Crystal record: NbCoNi2Al2 (Amm2)

This crystal was built from TiCoNi2Al2 (Amm2; itself made from NiAl by substitution) by replacing Ti by Nb.

Method
The geometry is from PBEsol (GPAW, 650 eV cutoff) under symmetry constraints. Values from the machine-learned potential MACE-MPA-0 follow a separate relaxation.

Computing times, on virtual CPUs of a shared server
Method | k-points | One run
PBEsol (GPAW) | 13×9×9 | 2.9 min on 8 CPUs
r2SCAN (VASP) | 13×9×9 | not given
MACE-MPA-0 | n/a | under 1 s on 1 CPU
One run is the wall time to compute the 6-atom cell from scratch, at fixed geometry with those k-points, plus any analysis of its bands, orbitals and charges, which differs between methods.

A machine-learned potential finds that this structure, once disturbed, distorts and gains at least 5 meV per atom. The density of states is a broadened average over interpolated bands, and can be 20% or more from the value at the Fermi level itself. The properties listed below are for a state with no moment on Co or Ni.

Properties
Property | PBEsol | MACE-MPA-0
Formation energy (eV/atom) | −0.421 | −0.381
Volume per atom (Å³) | 12.55 | 13.00
Density of states at E_F (states/eV per atom) | 0.57 | n/a

It has no band gap in PBEsol, and the states at the Fermi level are mainly Ni d, Co d and Nb d.

Stability
At 0 K, MACE-MPA-0 finds it unstable against strain.

Structure
The crystal is orthorhombic (Amm2). Its primitive cell in extended XYZ format, in Å:
6
Lattice="2.7184 0 0 0 2.16 6.4096 0 -2.16 6.4096" pbc="T T T"
Al 1.359 0 6.382
Al 1.359 0 2.157
Nb 1.359 0 10.712
Co 0 0 0.075
Ni 0 0 4.295
Ni 0 0 8.428